Crystal record: V2Pt3S4Se6 (P3m1)

The starting structure is that of PtSe2 (P-3m1), with 2/5 of the Pt replaced by V and 2/5 of the Se replaced by S in one ordered arrangement.

Method
VASP relaxed the cell in r2SCAN+D3(BJ), with PBE PAW potentials (S, V_sv, Se, Pt), a 500 eV cutoff, Gaussian smearing of 0.1 eV. A copy was also relaxed with rev-vdW-DF2 (VASP).

Computing times, on virtual CPUs of a shared Intel Xeon server
Method | k-points | One run
r2SCAN+D3(BJ) (VASP) | 11×11×1 | not given
r2SCAN+D3(BJ) (GPAW) | 11×11×1 | 17 min on 8 CPUs
rev-vdW-DF2 (VASP) | 11×11×1 | not given
MS0 (VASP) | 11×11×1 | not given
HSE06+D3(BJ) (VASP) | 6×6×1 | not given
PBEsol+DMFT (w2dynamics) | 10×10×2 | not given
One run is the wall time to compute the 15-atom cell from scratch, at fixed geometry with those k-points, plus any analysis of its bands, orbitals and charges, which differs between methods. DMFT's k-points and times are for primitive cells, which can have fewer atoms, and one run covers its bands and all the iterations of its loop.

A machine-learned potential finds that this structure, once disturbed, distorts and gains at least 6 meV per atom. r2SCAN+D3(BJ) tends to overstate a metal's moments. The formation energy's elemental references include the S8 molecule. The density of states is a broadened average over interpolated bands, and can be 20% or more from the value at the Fermi level itself. The spins were started parallel, and another order may lie lower. The k-mesh alone can make changes of about 3% in the density of states, so its trend here is hardly resolved.

Structure
The crystal is trigonal (P3m1). Its primitive cell in fractional coordinates:
a, b, c = 3.583, 3.583, 27.002 Å; α, β, γ = 90°, 90°, 120°
S 0.6667 0.3333 0.3529
S 0.3333 0.6667 0.2503
S 0.3333 0.6667 0.4476
S 0.3333 0.6667 0.8505
V 0 0 0.206
V 0 0 0.3997
Se 0.6667 0.3333 0.1499
Se 0.3333 0.6667 0.0507
Se 0.6667 0.3333 0.5437
Se 0.6667 0.3333 0.7546
Se 0.3333 0.6667 0.6458
Se 0.6667 0.3333 0.9488
Pt 0 0 0.9998
Pt 0 0 0.5945
Pt 0 0 0.8052

Properties
Property | Method and value
Formation energy (eV/atom) | r2SCAN+D3(BJ) gives −0.622, rev-vdW-DF2 gives −0.535
Spin moment per atom (μB) | r2SCAN+D3(BJ) gives 0.16, rev-vdW-DF2 gives 0.16
Volume per atom (Å³) | r2SCAN+D3(BJ) gives 20.02, rev-vdW-DF2 gives 19.84
Density of states within 0.4 eV of E_F (states/eV per atom) | r2SCAN+D3(BJ) gives 0.42, rev-vdW-DF2 gives 0.49

It has no band gap in r2SCAN+D3(BJ), and the states at the Fermi level are mainly V d. Dynamical mean-field theory (PBEsol+DMFT in w2dynamics; U = 4.9 eV and J = 0.64 eV on V d; a static U of 3 eV on S p and 3 eV on Se p) describes the paramagnet at 600 K. Such results depend on U and J, and some true Mott insulators stay metals. The paramagnet is a metal whose quasiparticles are damped, so its mass enhancement is rough. It has a mass enhancement of 2.2 and unscreened d moments of up to 1.4 μB.